Relaxed structures: BaSi2

In BaSi2, a fraction x of the Ba atoms was replaced by Ca. Every composition used one cell of 12 atoms with 4 of these sites, and the atoms and the lattice relaxed.

Ba3CaSi8 (R32), relaxed in PBEsol:
{"group": "R32", "cell": {"a": 9.259, "c": 11.493}, "sites": [["Ba", "9e", 0, 0.7516, 0.5], ["Ca", "3a", 0, 0, 0], ["Si", "6c", 0, 0, 0.2824], ["Si", "18f", 0.0468, 0.4458, 0.4013]]}

Ba3CaSi8 (R32), relaxed in HSE06:
{"group": "R32", "cell": {"a": 9.345, "c": 11.548}, "sites": [["Ba", "9e", 0, 0.7508, 0.5], ["Ca", "3a", 0, 0, 0], ["Si", "6c", 0, 0, 0.2826], ["Si", "18f", 0.0481, 0.4452, 0.4016]]}

Ba3CaSi8 (R32), relaxed in HISS:
{"group": "R32", "cell": {"a": 9.325, "c": 11.519}, "sites": [["Ba", "9e", 0, 0.7507, 0.5], ["Ca", "3a", 0, 0, 0], ["Si", "6c", 0, 0, 0.2829], ["Si", "18f", 0.0485, 0.4449, 0.4018]]}

BaCaSi4 (C2221), relaxed in r2SCAN:
{"group": "C222_1", "cell": {"a": 9.18, "b": 9.346, "c": 6.563}, "sites": [["Ba", "4b", 0, 0.1235, 0.25], ["Ca", "4a", 0.122, 0.5, 0.5], ["Si", "8c", 0.1284, 0.2121, 0.7906], ["Si", "8c", 0.1975, 0.3788, 0.0507]]}

BaCaSi4 (C2221), relaxed in PBEsol:
{"group": "C222_1", "cell": {"a": 9.081, "b": 9.276, "c": 6.505}, "sites": [["Ba", "4b", 0, 0.1231, 0.25], ["Ca", "4a", 0.1231, 0.5, 0.5], ["Si", "8c", 0.1286, 0.2111, 0.7919], ["Si", "8c", 0.1956, 0.3789, 0.0524]]}

BaCaSi4 (C2221), relaxed in HSE06:
{"group": "C222_1", "cell": {"a": 9.162, "b": 9.323, "c": 6.561}, "sites": [["Ba", "4b", 0, 0.124, 0.25], ["Ca", "4a", 0.1222, 0.5, 0.5], ["Si", "8c", 0.1284, 0.2107, 0.7917], ["Si", "8c", 0.1977, 0.3784, 0.0504]]}

BaCaSi4 (C2221), relaxed in HISS:
{"group": "C222_1", "cell": {"a": 9.141, "b": 9.301, "c": 6.551}, "sites": [["Ba", "4b", 0, 0.1241, 0.25], ["Ca", "4a", 0.122, 0.5, 0.5], ["Si", "8c", 0.1283, 0.2106, 0.7917], ["Si", "8c", 0.1984, 0.3783, 0.0496]]}

BaCa3Si8 (R32), relaxed in PBEsol:
{"group": "R32", "cell": {"a": 9.137, "c": 10.927}, "sites": [["Ba", "3a", 0, 0, 0], ["Ca", "9e", 0, 0.75, 0.5], ["Si", "6c", 0, 0, 0.3092], ["Si", "18f", 0.0563, 0.4523, 0.3991]]}

BaCa3Si8 (R32), relaxed in HSE06:
{"group": "R32", "cell": {"a": 9.193, "c": 11.032}, "sites": [["Ba", "3a", 0, 0, 0], ["Ca", "9e", 0, 0.7512, 0.5], ["Si", "6c", 0, 0, 0.3061], ["Si", "18f", 0.0563, 0.4514, 0.3997]]}

BaCa3Si8 (R32), relaxed in HISS:
{"group": "R32", "cell": {"a": 9.176, "c": 11.014}, "sites": [["Ba", "3a", 0, 0, 0], ["Ca", "9e", 0, 0.7515, 0.5], ["Si", "6c", 0, 0, 0.3051], ["Si", "18f", 0.0563, 0.4512, 0.3998]]}

CaSi2 (P4332), relaxed in HSE06:
{"group": "P4_332", "cell": {"a": 6.363}, "sites": [["Ca", "4a", 0.125, 0.125, 0.125], ["Si", "8c", 0.0724, 0.5724, 0.9276]]}

CaSi2 (P4332), relaxed in HISS:
{"group": "P4_332", "cell": {"a": 6.353}, "sites": [["Ca", "4a", 0.125, 0.125, 0.125], ["Si", "8c", 0.073, 0.573, 0.927]]}
